Relaxed structures: Ni3Ge4

In Ni3Ge4, every Ge atom was replaced by Al, Cd or Pb. Each began in the structure of Ni3Ge4, and the atoms and the lattice relaxed within its symmetry.

Ni3Al4 (R-3m), relaxed in r2SCAN (VASP):
{"group": "R-3m", "cell": {"a": 3.699, "c": 25.388}, "sites": [["Al", "6c", 0, 0, 0.1976], ["Al", "6c", 0, 0, 0.381], ["Ni", "3a", 0, 0, 0], ["Ni", "6c", 0, 0, 0.0963]]}

Ni3Al4 (R-3m), relaxed in PBEsol (VASP):
{"group": "R-3m", "cell": {"a": 3.697, "c": 25.351}, "sites": [["Al", "6c", 0, 0, 0.1978], ["Al", "6c", 0, 0, 0.3808], ["Ni", "3a", 0, 0, 0], ["Ni", "6c", 0, 0, 0.0961]]}

Ni3Cd4 (R-3m), relaxed in PBEsol (VASP):
{"group": "R-3m", "cell": {"a": 4.186, "c": 24.375}, "sites": [["Cd", "6c", 0, 0, 0.2031], ["Cd", "6c", 0, 0, 0.379], ["Ni", "3a", 0, 0, 0], ["Ni", "6c", 0, 0, 0.0938]]}

Ni3Pb4 (R-3m), relaxed in PBEsol (VASP):
{"group": "R-3m", "cell": {"a": 4.215, "c": 27.44}, "sites": [["Ni", "3a", 0, 0, 0], ["Ni", "6c", 0, 0, 0.0911], ["Pb", "6c", 0, 0, 0.2032], ["Pb", "6c", 0, 0, 0.3775]]}
